Relaxed structures: SnPbSeTe

A uniaxial stress strained SnPbSeTe along [001]. Positive strain is tensile. Indices refer to the conventional cell of the ordered crystal (P4/mmm). The atoms and the rest of the lattice relaxed, so that the only stress is the imposed one.

SnPbSeTe (P4/mmm), -1.5% uniaxial strain along [001], relaxed in r2SCAN (VASP):
{"group": "P4/mmm", "cell": {"a": 4.47, "c": 6.184}, "sites": [["Pb", "1a", 0, 0, 0], ["Se", "1b", 0, 0, 0.5], ["Sn", "1d", 0.5, 0.5, 0.5], ["Te", "1c", 0.5, 0.5, 0]]}

SnPbSeTe (P4/mmm), -1.5% uniaxial strain along [001], relaxed in PBE (VASP):
{"group": "P4/mmm", "cell": {"a": 4.497, "c": 6.222}, "sites": [["Pb", "1a", 0, 0, 0], ["Se", "1b", 0, 0, 0.5], ["Sn", "1d", 0.5, 0.5, 0.5], ["Te", "1c", 0.5, 0.5, 0]]}

SnPbSeTe (P4/mmm), -1.5% uniaxial strain along [001], relaxed in LDA (GPAW):
{"group": "P4/mmm", "cell": {"a": 4.358, "c": 6.042}, "sites": [["Pb", "1a", 0, 0, 0], ["Se", "1b", 0, 0, 0.5], ["Sn", "1d", 0.5, 0.5, 0.5], ["Te", "1c", 0.5, 0.5, 0]]}

SnPbSeTe (P4/mmm), +1.5% uniaxial strain along [001], relaxed in r2SCAN (VASP):
{"group": "P4/mmm", "cell": {"a": 4.461, "c": 6.372}, "sites": [["Pb", "1a", 0, 0, 0], ["Se", "1b", 0, 0, 0.5], ["Sn", "1d", 0.5, 0.5, 0.5], ["Te", "1c", 0.5, 0.5, 0]]}

SnPbSeTe (P4/mmm), +1.5% uniaxial strain along [001], relaxed in PBE (VASP):
{"group": "P4/mmm", "cell": {"a": 4.487, "c": 6.412}, "sites": [["Pb", "1a", 0, 0, 0], ["Se", "1b", 0, 0, 0.5], ["Sn", "1d", 0.5, 0.5, 0.5], ["Te", "1c", 0.5, 0.5, 0]]}

SnPbSeTe (P4/mmm), +1.5% uniaxial strain along [001], relaxed in LDA (GPAW):
{"group": "P4/mmm", "cell": {"a": 4.352, "c": 6.226}, "sites": [["Pb", "1a", 0, 0, 0], ["Se", "1b", 0, 0, 0.5], ["Sn", "1d", 0.5, 0.5, 0.5], ["Te", "1c", 0.5, 0.5, 0]]}

SnPbSeTe (P4/mmm), +3% uniaxial strain along [001], relaxed in r2SCAN (VASP):
{"group": "P4/mmm", "cell": {"a": 4.456, "c": 6.466}, "sites": [["Pb", "1a", 0, 0, 0], ["Se", "1b", 0, 0, 0.5], ["Sn", "1d", 0.5, 0.5, 0.5], ["Te", "1c", 0.5, 0.5, 0]]}

SnPbSeTe (P4/mmm), +3% uniaxial strain along [001], relaxed in PBE (VASP):
{"group": "P4/mmm", "cell": {"a": 4.482, "c": 6.507}, "sites": [["Pb", "1a", 0, 0, 0], ["Se", "1b", 0, 0, 0.5], ["Sn", "1d", 0.5, 0.5, 0.5], ["Te", "1c", 0.5, 0.5, 0]]}

SnPbSeTe (P4/mmm), +3% uniaxial strain along [001], relaxed in LDA (GPAW):
{"group": "P4/mmm", "cell": {"a": 4.348, "c": 6.318}, "sites": [["Pb", "1a", 0, 0, 0], ["Se", "1b", 0, 0, 0.5], ["Sn", "1d", 0.5, 0.5, 0.5], ["Te", "1c", 0.5, 0.5, 0]]}

SnPbSeTe (P4/mmm), +3% uniaxial strain along [001], other dimensions held, relaxed in r2SCAN (VASP):
{"group": "P4/mmm", "cell": {"a": 4.466, "c": 6.466}, "sites": [["Pb", "1a", 0, 0, 0], ["Se", "1b", 0, 0, 0.5], ["Sn", "1d", 0.5, 0.5, 0.5], ["Te", "1c", 0.5, 0.5, 0]]}

SnPbSeTe (P4/mmm), +3% uniaxial strain along [001], other dimensions held, relaxed in PBE (VASP):
{"group": "P4/mmm", "cell": {"a": 4.492, "c": 6.507}, "sites": [["Pb", "1a", 0, 0, 0], ["Se", "1b", 0, 0, 0.5], ["Sn", "1d", 0.5, 0.5, 0.5], ["Te", "1c", 0.5, 0.5, 0]]}

SnPbSeTe (P4/mmm), +3% uniaxial strain along [001], other dimensions held, relaxed in LDA (GPAW):
{"group": "P4/mmm", "cell": {"a": 4.355, "c": 6.318}, "sites": [["Pb", "1a", 0, 0, 0], ["Se", "1b", 0, 0, 0.5], ["Sn", "1d", 0.5, 0.5, 0.5], ["Te", "1c", 0.5, 0.5, 0]]}
